Trigonal Ti3ZrIn2C2 from first principles

Ti3ZrIn2C2 was built from Hf3ZrIn2C2 (P3m1) by rearranging the Zr and Hf atoms into a pattern of space group P-3m1, then replacing Hf by Ti.

How was it computed?
r2SCAN: meta-GGA DFT (VASP), gave the structure
PBEsol: plane-wave DFT (VASP), relaxed for itself
PET-OMAD-S: machine-learned potential, relaxed for itself

Computing times, on virtual CPUs of a shared Intel Xeon server
Method | k-points | One run
r2SCAN (VASP) | 12×12×1 | not given
r2SCAN (GPAW) | 12×12×1 | 68 min on 8 CPUs
PBEsol (VASP) | 12×12×1 | not given
MS-PBEl (VASP) | 12×12×1 | not given
PET-OMAD-S | n/a | under 1 s on 1 CPU
One run is the wall time to compute the 16-atom cell from scratch, at fixed geometry with those k-points, plus any analysis of its bands, orbitals and charges, which differs between methods.

The formation energy's elemental references include diamond-cubic C. The density of states is a broadened average over interpolated bands, and can be 20% or more from the value at the Fermi level itself.

Where are the atoms?
The crystal is trigonal (P-3m1). Its primitive cell in extended XYZ format, in Å:
16
Lattice="3.1951 0 0 -1.5976 2.7671 0 0 0 28.7749" pbc="T T T"
C 1.598 0.922 5.995
C 1.598 0.922 20.382
C 1.598 0.922 13.403
C 1.598 0.922 27.362
Zr 0 1.845 12.077
Zr 0 0 28.688
Ti 0 1.845 26.303
Ti 0 0 14.462
Ti 0 0 4.899
Ti 0 0 19.283
Ti 0 1.845 7.091
Ti 0 1.845 21.481
In 0 0 9.497
In 0 0 23.888
In 0 1.845 2.492
In 0 1.845 16.876

What does the calculation predict?
Property | r2SCAN | PBEsol | PET-OMAD-S
Formation energy (eV/atom) | −0.807 | −0.739 | −0.744
Volume per atom (Å³) | 15.90 | 15.51 | 15.45
Bulk modulus (GPa) | n/a | n/a | 122
Density of states within 0.4 eV of E_F (states/eV per atom) | 0.35 | 0.38 | n/a

It has no band gap in r2SCAN, and the states at the Fermi level are mainly Ti d.

What is known of its stability?
At 0 K, PET-OMAD-S finds no imaginary vibration in a supercell of 64 atoms.